Relaxed structures: Mg2Mn2N

In Mg2Mn2N, one Mn atom in 12 (12-fold site) was replaced by Cu or Cd. All runs used one cell of 30 atoms, in which the atoms and the lattice relaxed.

Mg2Mn2N (Cmmm), spin-polarized, relaxed in PBE (VASP):
{"group": "Cmmm", "cell": {"a": 6.151, "b": 6.166, "c": 3.751}, "sites": [["Mg", "4f", 0.25, 0.25, 0.5], ["Mn", "2a", 0, 0, 0], ["Mn", "2b", 0, 0.5, 0], ["N", "2c", 0, 0.5, 0.5]]}

Mg2Mn2N (started in Cmmm), spin-polarized, relaxed in r2SCAN+rVV10 (VASP):
{"group": "P4/mmm", "cell": {"a": 4.327, "c": 3.824}, "sites": [["Mg", "2e", 0, 0.5, 0.5], ["Mn", "1a", 0, 0, 0], ["Mn", "1c", 0.5, 0.5, 0], ["N", "1d", 0.5, 0.5, 0.5]]}

Cu substituting for Mn (12-fold site) in Mg2Mn2N (Cmmm), 1 in 12, spin-polarized, relaxed in PBE (VASP):
{"group": "Cmmm", "cell": {"a": 6.08, "b": 18.609, "c": 7.484}, "sites": [["Cu", "2a", 0, 0, 0], ["Mg", "8m", 0.25, 0.25, 0.2671], ["Mg", "16r", 0.2453, 0.0817, 0.2349], ["Mn", "2b", 0, 0.5, 0], ["Mn", "2c", 0, 0.5, 0.5], ["Mn", "2d", 0, 0, 0.5], ["Mn", "4i", 0, 0.1724, 0], ["Mn", "4i", 0, 0.3277, 0], ["Mn", "4j", 0, 0.16, 0.5], ["Mn", "4j", 0, 0.3436, 0.5], ["N", "4l", 0, 0.5, 0.2499], ["N", "8n", 0, 0.1661, 0.2498]]}

Cd substituting for Mn (12-fold site) in Mg2Mn2N (Cmmm), 1 in 12, spin-polarized, relaxed in PBE (VASP):
{"group": "Cmmm", "cell": {"a": 6.168, "b": 18.585, "c": 7.535}, "sites": [["Cd", "2a", 0, 0, 0], ["Mg", "8m", 0.25, 0.25, 0.25], ["Mg", "16r", 0.2465, 0.4154, 0.2544], ["Mn", "2b", 0, 0.5, 0], ["Mn", "2c", 0, 0.5, 0.5], ["Mn", "2d", 0, 0, 0.5], ["Mn", "4i", 0, 0.1679, 0], ["Mn", "4i", 0, 0.3333, 0], ["Mn", "4j", 0, 0.1666, 0.5], ["Mn", "4j", 0, 0.3311, 0.5], ["N", "4l", 0, 0.5, 0.2497], ["N", "8n", 0, 0.1665, 0.2498]]}

Cd substituting for Mn (12-fold site) in Mg2Mn2N (Cmmm), 1 in 12, spin-polarized, relaxed in r2SCAN+rVV10 (VASP):
{"group": "Cmmm", "cell": {"a": 6.122, "b": 18.413, "c": 7.673}, "sites": [["Cd", "2a", 0, 0, 0], ["Mg", "8m", 0.25, 0.25, 0.2488], ["Mg", "16r", 0.2478, 0.4161, 0.2528], ["Mn", "2b", 0, 0.5, 0], ["Mn", "2c", 0, 0.5, 0.5], ["Mn", "2d", 0, 0, 0.5], ["Mn", "4i", 0, 0.166, 0], ["Mn", "4i", 0, 0.3347, 0], ["Mn", "4j", 0, 0.1664, 0.5], ["Mn", "4j", 0, 0.3316, 0.5], ["N", "4l", 0, 0.5, 0.25], ["N", "8n", 0, 0.1662, 0.25]]}
